Relaxed structures: TiSiO4

The amount of N in TiSiO4 was varied, by putting it in place of one O atom (site 3 of 4) in cells of 36 and 12 atoms. In each cell the atoms and the lattice relaxed.

N substituting for O (site 3 of 4) in TiSiO4 (P21), 4.17% N, spin-polarized, relaxed in PBEsol:
36
Lattice="-0.003 9.141 0.0027 -8.3964 0.0013 -4.8272 -8.4116 0.0042 4.8538" pbc="T T T"
O -5.636 6.773 -3.194
O -6.879 4.547 -2.463
O -7.069 0.045 -2.374
O -9.874 4.687 -2.436
O -9.747 9.085 -2.349
Si -8.419 0.514 -1.597
O -13.999 2.203 -1.551
N -8.401 2.225 -1.612
Ti -13.99 3.999 -1.591
Ti -8.388 4.088 -1.603
O -14.006 0.005 -0.067
O -2.803 0.046 -0.081
O -8.427 9.073 -0.073
O -13.972 4.635 0.091
O -2.79 4.578 0.084
O -8.407 4.686 0.103
Si -2.818 5.148 1.606
Si -13.98 5.153 1.627
O -2.895 6.773 1.568
Ti -14.014 8.573 1.634
Ti -2.836 8.564 1.607
Si -8.397 5.15 1.654
O -8.407 6.776 1.738
Ti -8.417 8.566 1.652
O -12.639 4.644 2.385
O -9.711 4.568 2.415
O -7.061 4.587 2.392
O -4.131 4.568 2.37
O -12.538 0.015 2.471
O -4.285 0.047 2.46
O -9.884 0.051 2.472
O -6.942 0.059 2.463
Si -11.217 0.58 3.237
Si -5.611 0.578 3.236
O -11.244 2.204 3.222
Ti -11.197 4 3.242
